Relaxed structures: ScTaO4

Hydrostatic pressure was applied to ScTaO4. The atoms and the lattice relaxed at each pressure.

ScTaO4 (Cmc21), at 3 GPa, relaxed in PBEsol (GPAW):
{"group": "Cmc2_1", "cell": {"a": 3.714, "b": 15.38, "c": 5.155}, "sites": [["O", "4a", 0, 0.1084, 0.81], ["O", "4a", 0, 0.2913, 0.439], ["O", "4a", 0, 0.3309, 0.9281], ["O", "4a", 0, 0.4832, 0.5452], ["Sc", "4a", 0, 0.2089, 0.1261], ["Ta", "4a", 0, 0.4123, 0.2182]]}

ScTaO4 (Cmc21), at 6 GPa, relaxed in PBEsol (GPAW):
{"group": "Cmc2_1", "cell": {"a": 3.708, "b": 15.122, "c": 5.112}, "sites": [["O", "4a", 0, 0.1077, 0.803], ["O", "4a", 0, 0.2911, 0.4378], ["O", "4a", 0, 0.3313, 0.9238], ["O", "4a", 0, 0.4773, 0.5595], ["Sc", "4a", 0, 0.2068, 0.1268], ["Ta", "4a", 0, 0.4131, 0.2156]]}

ScTaO4 (Cmc21), at 12 GPa, relaxed in PBEsol (GPAW):
{"group": "Cmc2_1", "cell": {"a": 3.692, "b": 14.767, "c": 5.031}, "sites": [["O", "4a", 0, 0.1061, 0.7941], ["O", "4a", 0, 0.291, 0.4368], ["O", "4a", 0, 0.3305, 0.9192], ["O", "4a", 0, 0.4702, 0.5752], ["Sc", "4a", 0, 0.2034, 0.1298], ["Ta", "4a", 0, 0.414, 0.2114]]}
